Relaxed structures: GeSi2

In GeSi2, one Si atom in 16 (next to 3 Ge and 1 Si) was replaced by P, Ga or As. All runs used one cell of 24 atoms, in which the atoms and the lattice relaxed.

Ga substituting for Si (next to 3 Ge and 1 Si) in GeSi2 (P3m1), 1 in 16, relaxed in PBEsol (VASP):
{"group": "P3m1", "cell": {"a": 7.786, "c": 9.574}, "sites": [["Ga", "1a", 0, 0, 0.5082], ["Ge", "1b", "1/3", "2/3", 0.4197], ["Ge", "1c", "2/3", "1/3", 0.0763], ["Ge", "3d", 0.1676, 0.3352, 0.0829], ["Ge", "3d", 0.3347, 0.1674, 0.415], ["Si", "1a", 0, 0, 0.7558], ["Si", "1b", "1/3", "2/3", 0.1705], ["Si", "1c", "2/3", "1/3", 0.8263], ["Si", "3d", 0.0007, 0.5003, 0.749], ["Si", "3d", 0.1668, 0.3336, 0.8319], ["Si", "3d", 0.3356, 0.1678, 0.1661], ["Si", "3d", 0.5009, 0.0019, 0.5028]]}

As substituting for Si (next to 3 Ge and 1 Si) in GeSi2 (P3m1), 1 in 16, spin-polarized, relaxed in PBEsol (VASP):
{"group": "P3m1", "cell": {"a": 7.812, "c": 9.498}, "sites": [["As", "1a", 0, 0, 0.5025], ["Ge", "1b", "1/3", "2/3", 0.4165], ["Ge", "1c", "2/3", "1/3", 0.0821], ["Ge", "3d", 0.1666, 0.3331, 0.0819], ["Ge", "3d", 0.3474, 0.1737, 0.4161], ["Si", "1a", 0, 0, 0.7565], ["Si", "1b", "1/3", "2/3", 0.1647], ["Si", "1c", "2/3", "1/3", 0.8287], ["Si", "3d", 0.0038, 0.5019, 0.5061], ["Si", "3d", 0.1671, 0.3343, 0.8288], ["Si", "3d", 0.3332, 0.1666, 0.1646], ["Si", "3d", 0.5001, 0.0002, 0.7521]]}
